Relaxed structures: Mg5ZnO6

One point defect at a time was put into Mg5ZnO6: O vacancy (next to 5 Mg and 1 Zn); O vacancy (next to 6 Mg); Mg vacancy (site 2 of 3). The perfect cell has 36 atoms. Its lattice was held, and the atoms relaxed.

Mg5ZnO6 (C2/m), relaxed in PBE (VASP):
{"group": "C2/m", "cell": {"a": 9.994, "b": 3.016, "c": 8.521, "beta": 115.22}, "sites": [["Mg", "2d", 0, 0.5, 0.5], ["Mg", "4i", 0.1646, 0, 0.8331], ["Mg", "4i", 0.1676, 0, 0.3331], ["O", "4i", 0.001, 0.5, 0.2534], ["O", "4i", 0.1665, 0, 0.5834], ["O", "4i", 0.1718, 0, 0.0858], ["Zn", "2b", 0, 0.5, 0]]}

A neutral O vacancy (next to 5 Mg and 1 Zn) in Mg5ZnO6 (C2/m), 36-atom cell, relaxed in PBE (VASP):
35
Lattice="4.9971 -4.5236 0.0013 -4.9971 -4.5236 -0.0013 3.6323 0 -7.7086" pbc="T T T"
Zn 3.441 -4.524 -7.268
O 0.044 -4.524 -7.061
O 5.043 -6.036 -7.049
O 5.043 -3.011 -7.049
Mg 1.35 -6.075 -6.47
Mg 1.35 -2.973 -6.47
Mg 6.377 -4.524 -6.44
O 2.734 -7.54 -5.765
O 2.734 -1.507 -5.765
Mg -0.886 -4.524 -5.16
Mg 4.153 -6.087 -5.122
Mg 4.153 -2.96 -5.122
O 0.493 -6.013 -4.525
O 5.462 -4.524 -4.511
O 0.493 -3.034 -4.525
Mg 1.839 -7.537 -3.86
Mg 1.839 -1.51 -3.86
Mg 1.804 -4.524 -3.818
O 3.193 -6.022 -3.258
O 3.193 -3.025 -3.258
O -1.806 -4.524 -3.228
Mg 4.539 -4.524 -2.581
Mg -0.451 -6.005 -2.531
Mg -0.451 -3.043 -2.531
O 0.912 -7.538 -1.974
O 0.924 -4.524 -1.985
O 0.912 -1.51 -1.974
Mg 2.217 -6.003 -1.289
Mg -2.734 -4.524 -1.294
Mg 2.217 -3.044 -1.289
O -1.429 -6.063 -0.693
O 3.595 -4.524 -0.676
O -1.429 -2.984 -0.693
Zn -0.012 -7.525 -0.027
Zn -0.012 -1.523 -0.027

A neutral O vacancy (next to 6 Mg) in Mg5ZnO6 (C2/m), 36-atom cell, relaxed in PBE (VASP):
35
Lattice="4.9971 -4.5236 0.0013 -4.9971 -4.5236 -0.0013 3.6323 0 -7.7086" pbc="T T T"
Zn 3.63 -4.524 -7.707
O 5.038 -6.031 -7.049
O 0.038 -4.524 -7.048
O 5.038 -3.016 -7.049
Mg 1.376 -6.032 -6.423
Mg 6.389 -4.524 -6.441
Mg 1.376 -3.015 -6.423
O 2.726 -7.537 -5.759
O 2.716 -4.524 -5.758
O 2.726 -1.51 -5.759
Mg 4.09 -6.041 -5.147
Mg -0.902 -4.524 -5.141
Mg 4.09 -3.006 -5.147
O 0.455 -6.026 -4.497
O 0.455 -3.021 -4.497
Mg 1.819 -4.524 -3.854
Mg 1.826 -7.529 -3.849
Mg 1.826 -1.518 -3.849
O 3.173 -6.034 -3.207
O -1.813 -4.524 -3.21
O 3.173 -3.013 -3.207
Mg -0.461 -6.032 -2.568
Mg -0.461 -3.015 -2.568
Mg 4.522 -4.524 -2.547
O 0.912 -4.524 -1.952
O 0.908 -7.539 -1.949
O 0.908 -1.509 -1.949
Mg 2.25 -6.032 -1.284
Mg -2.745 -4.524 -1.289
Mg 2.25 -3.015 -1.284
O -1.406 -6.032 -0.663
O 3.59 -4.524 -0.662
O -1.406 -3.015 -0.663
Zn 0.003 -7.536 -0.001
Zn 0.003 -1.511 -0.001

A neutral Mg vacancy (site 2 of 3) in Mg5ZnO6 (C2/m), 36-atom cell, spin-polarized, relaxed in PBE (VASP):
35
Lattice="4.9971 -4.5236 0.0013 -4.9971 -4.5236 -0.0013 3.6323 0 -7.7086" pbc="T T T"
O 5.05 -6.031 -7.044
O -0.039 -4.524 -6.982
O 5.05 -3.016 -7.044
Mg 1.391 -6.026 -6.446
Mg 6.39 -4.524 -6.43
Mg 1.391 -3.021 -6.446
O 2.737 -7.537 -5.786
O 2.724 -4.524 -5.779
O 2.737 -1.51 -5.786
Mg 4.102 -6.038 -5.137
Mg -0.9 -4.524 -5.138
Mg 4.102 -3.009 -5.137
O 0.47 -6.04 -4.513
O 5.453 -4.524 -4.482
O 0.47 -3.008 -4.513
Mg 1.811 -7.568 -3.791
Mg 1.807 -4.524 -3.848
Mg 1.811 -1.479 -3.791
O -1.788 -4.524 -3.32
O 3.151 -6.039 -3.215
O 3.151 -3.008 -3.215
Mg -0.529 -5.988 -2.562
Mg -0.529 -3.059 -2.562
Mg 4.574 -4.524 -2.528
O 0.806 -7.439 -1.96
O 0.806 -1.608 -1.96
O 0.886 -4.524 -1.94
Mg 2.228 -6.064 -1.295
Mg 2.228 -2.983 -1.295
O 3.588 -4.524 -0.666
O -1.287 -6.153 -0.594
O -1.287 -2.894 -0.594
Zn 0.079 -7.585 -0.037
Zn -0.035 -4.524 -0.029
Zn 0.079 -1.462 -0.037
